Relaxed structures: Zr2Ir6B

In Zr2Ir6B, a fraction x of the Zr atoms was replaced by Hf. Every composition used one cell of 9 atoms with 2 of these sites, and the atoms and the lattice relaxed.

Zr2Ir6B (Fm-3m), relaxed in r2SCAN (VASP):
{"group": "Fm-3m", "cell": {"a": 8.084}, "sites": [["B", "4a", 0, 0, 0], ["Ir", "24e", 0, 0, 0.2581], ["Zr", "8c", 0.25, 0.25, 0.25]]}

Zr2Ir6B (Fm-3m), relaxed in PBEsol (Quantum ESPRESSO):
{"group": "Fm-3m", "cell": {"a": 8.032}, "sites": [["B", "4a", 0, 0, 0], ["Ir", "24e", 0, 0, 0.2584], ["Zr", "8c", 0.25, 0.25, 0.25]]}

Zr2Ir6B (Fm-3m), relaxed in mBEEF (VASP):
{"group": "Fm-3m", "cell": {"a": 7.99}, "sites": [["B", "4a", 0, 0, 0], ["Ir", "24e", 0, 0, 0.2589], ["Zr", "8c", 0.25, 0.25, 0.25]]}

Zr2Ir6B (Fm-3m), relaxed in HSE06 (VASP):
{"group": "Fm-3m", "cell": {"a": 8.049}, "sites": [["B", "4a", 0, 0, 0], ["Ir", "24e", 0, 0, 0.2577], ["Zr", "8c", 0.25, 0.25, 0.25]]}

HfZrIr6B (F-43m), relaxed in PBEsol (Quantum ESPRESSO):
{"group": "F-43m", "cell": {"a": 8.02}, "sites": [["B", "4a", 0, 0, 0], ["Hf", "4d", 0.25, 0.25, 0.75], ["Ir", "24f", 0, 0, 0.2582], ["Zr", "4c", 0.25, 0.25, 0.25]]}

HfZrIr6B (F-43m), relaxed in mBEEF (VASP):
{"group": "F-43m", "cell": {"a": 7.97}, "sites": [["B", "4a", 0, 0, 0], ["Hf", "4d", 0.25, 0.25, 0.75], ["Ir", "24f", 0, 0, 0.2587], ["Zr", "4c", 0.25, 0.25, 0.25]]}

HfZrIr6B (F-43m), relaxed in HSE06 (VASP):
{"group": "F-43m", "cell": {"a": 8.035}, "sites": [["B", "4a", 0, 0, 0], ["Hf", "4d", 0.25, 0.25, 0.75], ["Ir", "24f", 0, 0, 0.2575], ["Zr", "4c", 0.25, 0.25, 0.25]]}

Hf2Ir6B (Fm-3m), relaxed in PBEsol (Quantum ESPRESSO):
{"group": "Fm-3m", "cell": {"a": 8.009}, "sites": [["B", "4a", 0, 0, 0], ["Hf", "8c", 0.25, 0.25, 0.25], ["Ir", "24e", 0, 0, 0.2581]]}

Hf2Ir6B (Fm-3m), relaxed in mBEEF (VASP):
{"group": "Fm-3m", "cell": {"a": 7.949}, "sites": [["B", "4a", 0, 0, 0], ["Hf", "8c", 0.25, 0.25, 0.25], ["Ir", "24e", 0, 0, 0.2586]]}

Hf2Ir6B (Fm-3m), relaxed in HSE06 (VASP):
{"group": "Fm-3m", "cell": {"a": 8.021}, "sites": [["B", "4a", 0, 0, 0], ["Hf", "8c", 0.25, 0.25, 0.25], ["Ir", "24e", 0, 0, 0.2574]]}
